Computed properties of Ba3Mg6Pt3Ag2Au (Fmm2)

This crystal was modelled from BaMg2PtAu (I4mm) by replacing 66.7% of the Au by Ag in an ordered pattern.

PBEsol: plane-wave DFT, gave the structure
HSE06: hybrid DFT, relaxed for itself
MACE-MPA-0: machine-learned potential, relaxed for itself
r2SCAN: meta-GGA DFT, relaxed for itself

Computing times, on virtual CPUs of a shared AMD EPYC server
Method | k-points | One run
PBEsol | 6×6×6 | 5.7 min on 1 CPU
r2SCAN | 6×6×6 | 1.9 min on 2 CPUs
HSEsol | 6×6×6 | 2 min on 16 CPUs
HSE06 | 6×6×6 | 1.9 min on 16 CPUs
MACE-MPA-0 | n/a | under 1 s on 1 CPU
One run is the wall time to compute the 15-atom cell from scratch, at fixed geometry with those k-points, plus any analysis of its bands, orbitals and charges, which differs between methods.

HSE06 tends to make a metal's bands too wide and its moments too large, so a GGA is often nearer to measurement. The density of states is a broadened average over interpolated bands, and can be 20% or more from the value at the Fermi level itself.

{"space_group": "Fmm2 (No. 42)", "abc_angstrom": [6.22, 18.699, 12.185], "angles": [90, 90, 90], "sites": [["Mg", "16e", 0.2485, 0.0825, 0.2405], ["Mg", "8b", 0.25, 0.25, 0.2382], ["Ba", "4a", 0, 0, 0.001], ["Ba", "8c", 0, 0.3348, 0.0022], ["Pt", "4a", 0, 0, 0.6129], ["Pt", "8c", 0, 0.1662, 0.1134], ["Ag", "8c", 0, 0.3326, 0.3859], ["Au", "4a", 0, 0, 0.3834]]}

At 0 K, r2SCAN finds no imaginary vibration at the zone centre.

Method | Formation energy (eV/atom) | Volume per atom (Å³) | Bulk modulus (GPa) | Density of states within 0.4 eV of E_F (states/eV per atom)
PBEsol | −0.529 | 23.62 | n/a | 0.43
HSE06 | −0.587 | 24.72 | n/a | 0.38
MACE-MPA-0 | −0.563 | 24.92 | 42 | n/a
r2SCAN | −0.591 | 24.33 | n/a | 0.42

It has no band gap in PBEsol. It has none in HSEsol or HSE06 either.